Relaxed structures: HfTi2Ge2

Films of HfTi2Ge2 were cut with (100) or (101) faces. Each has the bulk's composition, and bare surfaces. Indices refer to the conventional cell of the ordered crystal (P4/mbm). The in-plane lattice was held at the bulk's, and all atoms relaxed.

HfTi2Ge2 (P4/mbm), relaxed in PBEsol:
{"group": "P4/mbm", "cell": {"a": 6.953, "c": 3.409}, "sites": [["Ge", "4g", 0.1302, 0.3698, 0], ["Hf", "2a", 0, 0, 0], ["Ti", "4h", 0.1691, 0.6691, 0.5]]}

The (100) surface of HfTi2Ge2 (P4/mbm), 10.4 Å film, relaxed in r2SCAN:
15
Lattice="6.9864 0 0 0 3.4593 0 0 0 22.3049" pbc="T T F"
Ge 2.68 0 6.723
Ti 4.719 1.73 6.662
Hf 0.018 0 7.594
Ge 4.427 0 8.599
Ti 2.357 1.73 8.868
Ti 5.832 1.73 9.976
Ge 0.913 0 10.22
Hf 3.493 0 11.152
Ge 6.073 0 12.085
Ti 1.155 1.73 12.328
Ti 4.63 1.73 13.437
Ge 2.559 0 13.706
Hf 6.969 0 14.711
Ge 4.307 0 15.582
Ti 2.267 1.73 15.643

The (100) surface of HfTi2Ge2 (P4/mbm), 10.4 Å film, relaxed in PBEsol:
15
Lattice="6.953 0 0 0 3.4089 0 0 0 22.3049" pbc="T T F"
Ge 2.651 0 6.713
Ti 4.719 1.704 6.673
Hf 0.015 0 7.62
Ge 4.396 0 8.603
Ti 2.34 1.704 8.879
Ti 5.795 1.704 9.977
Ge 0.908 0 10.23
Hf 3.476 0 11.152
Ge 6.045 0 12.075
Ti 1.158 1.704 12.328
Ti 4.613 1.704 13.426
Ge 2.557 0 13.702
Hf 6.938 0 14.685
Ge 4.302 0 15.592
Ti 2.234 1.704 15.632

The (101) surface of HfTi2Ge2 (P4/mbm), 12.2 Å film, relaxed in r2SCAN:
40
Lattice="6.9864 0 0 0 7.7959 0 0 0 24.7482" pbc="T T F"
Ge 2.617 5.304 6.558
Ti 5.697 1.414 6.703
Hf 0.018 6.193 7.102
Ge 4.371 7.076 7.138
Ti 1.136 3.528 7.639
Ge 0.996 0.848 7.816
Ti 4.683 4.459 8.004
Hf 3.514 1.599 8.568
Ge 6.102 2.441 8.982
Ti 2.302 6.623 8.987
Ti 5.791 7.595 9.462
Ge 2.6 3.966 9.685
Hf 6.984 4.799 10.048
Ge 4.393 5.606 10.44
Ti 1.2 1.938 10.584
Ti 4.668 2.979 11.131
Ge 0.914 7.111 11.164
Hf 3.491 0.139 11.571
Ge 6.078 0.936 11.988
Ti 2.311 5.086 12.148
Ti 5.805 6.095 12.6
Ge 2.585 2.449 12.76
Hf 6.984 3.246 13.178
Ti 1.175 0.406 13.617
Ge 4.407 4.07 13.584
Ti 4.693 1.447 14.164
Ge 0.9 5.575 14.309
Hf 3.49 6.382 14.701
Ge 6.093 7.215 15.063
Ti 2.298 3.586 15.286
Ge 2.609 0.944 15.766
Ti 5.795 4.558 15.762
Hf 0.021 1.786 16.18
Ti 1.19 6.722 16.744
Ge 4.489 2.537 16.932
Ti 4.629 7.653 17.109
Ge 0.878 4.105 17.61
Hf 3.511 4.988 17.646
Ti 2.203 1.971 18.046
Ge 6.11 5.877 18.191

The (101) surface of HfTi2Ge2 (P4/mbm), 12.2 Å film, relaxed in PBEsol:
40
Lattice="6.953 0 0 0 7.7437 0 0 0 24.7482" pbc="T T F"
Ge 2.614 5.208 6.652
Ti 5.679 1.383 6.766
Hf 0.009 6.11 7.158
Ge 4.347 7.003 7.218
Ti 1.097 3.459 7.684
Ge 0.989 0.804 7.872
Ti 4.693 4.404 8.075
Hf 3.497 1.568 8.6
Ge 6.068 2.388 9.042
Ti 2.294 6.561 9.036
Ti 5.763 7.51 9.494
Ge 2.584 3.925 9.704
Hf 6.949 4.743 10.082
Ge 4.369 5.554 10.47
Ti 1.21 1.907 10.603
Ti 4.642 2.951 11.15
Ge 0.905 7.053 11.179
Hf 3.472 0.133 11.582
Ge 6.049 0.926 11.986
Ti 2.3 5.052 12.145
Ti 5.776 6.054 12.603
Ge 2.572 2.436 12.762
Hf 6.949 3.229 13.167
Ti 1.165 0.411 13.599
Ge 4.382 4.053 13.57
Ti 4.686 1.455 14.145
Ge 0.893 5.552 14.278
Hf 3.472 6.363 14.667
Ge 6.061 7.181 15.044
Ti 2.287 3.596 15.254
Ge 2.592 0.974 15.706
Ti 5.77 4.545 15.712
Hf 0.02 1.794 16.149
Ti 1.216 6.702 16.673
Ge 4.465 2.558 16.876
Ti 4.573 7.647 17.064
Ge 0.871 4.103 17.53
Hf 3.485 4.996 17.591
Ti 2.203 1.979 17.982
Ge 6.091 5.898 18.096
